Computed properties of AgAu3Se2 (R-3m)

This crystal was derived from NaCu3Te2 (R-3m) by replacing Na by Ag, then replacing Te by Se, then replacing Cu by Au.

Method
We optimised the atoms and lattice with plane-wave r2SCAN in VASP, keeping the symmetry. For comparison we relaxed it with PBEsol (VASP) and the machine-learned potential PET-MAD-S 1.6.

Computing times, on virtual CPUs of a shared server
Method | k-points | One run
r2SCAN (VASP) | 8×8×8 | not given
r2SCAN (GPAW) | 8×8×8 | 8.3 min on 8 CPUs
PBEsol (VASP) | 8×8×8 | not given
LAK (VASP) | 8×8×8 | not given
PET-MAD-S 1.6 | n/a | under 1 s on 1 CPU
One run is the wall time to compute the 6-atom cell from scratch, at fixed geometry with those k-points, plus any analysis of its bands, orbitals and charges, which differs between methods.

The cell's proportions changed by 31% as it relaxed. The density of states is a broadened average over interpolated bands, and can be 20% or more from the value at the Fermi level itself.

Structure
The crystal is trigonal (R-3m). Its primitive cell in JSON:
{"lattice_angstrom": [[-1.9945, 3.4546, 0.0], [1.9945, 3.4546, 0.0], [-1.9945, -1.1515, -8.9161]], "species": ["Ag", "Au", "Au", "Au", "Se", "Se"], "fractional": [[0.5, 0.0, 0.5], [0.0, 0.0, 0.0], [0.3879, 0.2243, 0.8364], [0.6121, 0.7757, 0.1636], [0.7736, 0.4528, 0.6792], [0.2264, 0.5472, 0.3208]]}

Properties
Property | r2SCAN | PBEsol | PET-MAD-S 1.6
Formation energy (eV/atom) | 0.073 | 0.097 | 0.082
Volume per atom (Å³) | 20.48 | 19.76 | 20.86
Density of states at E_F (states/eV per atom) | 0.46 | 0.43 | n/a
Highest phonon at Γ (cm⁻¹) | n/a | 158 | 148

It has no band gap in r2SCAN, and the states at the Fermi level are mainly Se p and Au d.

Stability
At 0 K, PBEsol finds no imaginary vibration at the zone centre, though PET-MAD-S 1.6 finds almost no stiffness against one strain. In r2SCAN it is unstable against its elements.